Crystal record: Er4Co7Ga6 (Im-3m)

The starting structure is that of Sc4Ru7Ge6 (Im-3m), with Sc replaced by Er, Ru replaced by Co, and Ge replaced by Ga.

Method
VASP relaxed the atoms and the lattice in PBE, with PBE PAW potentials (Co, Ga_d, Er_3), a 520 eV cutoff, Gaussian smearing of 0.1 eV and 5×5×5 k-points along the computed cell's own vectors. The spins are collinear and spin–orbit coupling is left out, so no moment has an orbital part. An atom's moment is the part within a sphere round it, so the atoms' moments needn't add up to the cell's. In a test, such moments on V to Ni lay typically 0.2 to 0.4 μB from measured ordered moments. In a test, a search of spin orders like the one below ended with antiparallel spins for three in four known antiferromagnets, and with parallel ones for seven in eight ferromagnets.

Computing times, on virtual CPUs of a shared Intel Xeon server
Method | k-points | Work | Runs | Total CPU time
PBE (VASP) | 5×5×5 | 1 cell of 17 atoms, relaxed | 4 | 4.8 h
A total includes any relaxation, mostly from another method's geometry, and further runs for band edges, spin states, other properties or references, whose cells and meshes can differ.

The 4f electrons of Er are frozen in the core, as in Er³⁺, so no computed moment includes theirs. By Hund's rules the free ion has 9 μB, from spin and orbit together, and a crystal's field can lower that. The PBE formation energy is against the pure elements, each relaxed by the same method, and has no fitted corrections. In a test on known compounds, such values lay typically 0.05 eV per atom from measured enthalpies, and over 0.18 in one case of ten. It doesn't show whether the crystal is stable against other compounds.

Results
Property | Method and value
Net spin moment of the 17-atom cell, without the 4f electrons of Er | PBE gives 1.62 μB
Formation energy | PBE gives −0.372 eV/atom
Volume | PBE gives 15.87 Å³ per atom

In PBE the state given has antiparallel spins that don't cancel, and no gap or one of under 0.1 eV. Its spins started with sizes of 2.5 μB on Co. The crystal was first relaxed from a start with parallel spins, and two other patterns of signs were then tried at that geometry. The first state is the one given. The nearest other had no atom with a moment of 0.1 μB or more, with a net moment of 0.01 μB for this cell, and lay 9 meV per atom of Co above it. So small a difference leaves the true order open. The relaxation kept the symmetry of the atoms and their starting spins. Any distortions of under 0.02 Å were then averaged out.

Structure
The crystal is cubic (Im-3m). Its 17-atom cell in JSON:
{"lattice_angstrom": [[-4.0708, 4.0708, 4.0708], [4.0708, -4.0708, 4.0708], [4.0708, 4.0708, -4.0708]], "species": ["Co", "Co", "Co", "Co", "Co", "Co", "Co", "Ga", "Ga", "Ga", "Ga", "Ga", "Ga", "Er", "Er", "Er", "Er"], "fractional": [[0.75, 0.25, 0.5], [0.75, 0.5, 0.25], [0.5, 0.25, 0.75], [0.25, 0.5, 0.75], [0.25, 0.75, 0.5], [0.5, 0.75, 0.25], [0.0, 0.0, 0.0], [0.6747, 0.6747, 0.0], [0.3253, 0.0, 0.3253], [0.0, 0.3253, 0.3253], [0.3253, 0.3253, 0.0], [0.6747, 0.0, 0.6747], [0.0, 0.6747, 0.6747], [0.0, 0.0, 0.5], [0.0, 0.5, 0.0], [0.5, 0.0, 0.0], [0.5, 0.5, 0.5]]}

Spin moments in μB, without the 4f electrons of Er, in the same order of atoms:
PBE: 0.51 0.51 0.51 0.51 0.51 0.51 −0.83 −0.02 −0.02 −0.02 −0.02 −0.02 −0.02 −0.10 −0.10 −0.10 −0.10